Monoclinic HfZrTiN from first principles

HfZrTiN was modelled from HfZr2N (Cmc21) by making a 1 + 1 superlattice of Zr and Ti (001) planes (on the ordered crystal's own axes).

We optimised the atoms and lattice with plane-wave r2SCAN in VASP, keeping the symmetry. For comparison we relaxed it with PBEsol (VASP), the machine-learned potential SevenNet-0 and BEEF-vdW (VASP).

Computing times, on virtual CPUs of a shared Intel Xeon server
Method | k-points | One run
r2SCAN (VASP) | 11×7×11 | not given
r2SCAN (GPAW) | 11×7×11 | 40 min on 8 CPUs
PBEsol (VASP) | 11×7×11 | not given
BEEF-vdW (VASP) | 11×7×11 | not given
SevenNet-0 | n/a | under 1 s on 1 CPU
One run is the wall time to compute the 8-atom cell from scratch, at fixed geometry with those k-points, plus any analysis of its bands, orbitals and charges, which differs between methods.

BEEF-vdW is a GGA with nonlocal correlation for dispersion forces, fitted with surface chemistry in mind. The density of states is a broadened average over interpolated bands, and can be 20% or more from the value at the Fermi level itself.

The crystal is monoclinic (Cm). Its primitive cell in extended XYZ format, in Å:
8
Lattice="-3.1744 0 0 0 -0.0214 -5.0788 1.5872 -8.1433 -0.036" pbc="T T T"
N -1.587 -2.762 -1.109
N 0 -5.453 -3.867
Ti -1.587 -4.553 -4.957
Ti 0 -7.098 -0.085
Zr 0 -3.69 -2.429
Zr -1.587 -0.941 -2.512
Hf -1.587 -6.35 -2.615
Hf 0 -1.821 -5.043

Formation energy (eV/atom): r2SCAN gives −1.027, PBEsol gives −1.011, SevenNet-0 gives −0.979, BEEF-vdW gives −0.856
Volume per atom (Å³): r2SCAN gives 16.41, PBEsol gives 15.97, SevenNet-0 gives 16.77, BEEF-vdW gives 16.53
Bulk modulus (GPa): SevenNet-0 gives 121
Density of states within 0.4 eV of E_F (states/eV per atom): r2SCAN gives 0.66, PBEsol gives 0.74, BEEF-vdW gives 0.76

It has no band gap in r2SCAN, and the states at the Fermi level are mainly Ti d, Zr d and Hf d.

At 0 K, SevenNet-0 finds no imaginary vibration in a supercell of 64 atoms.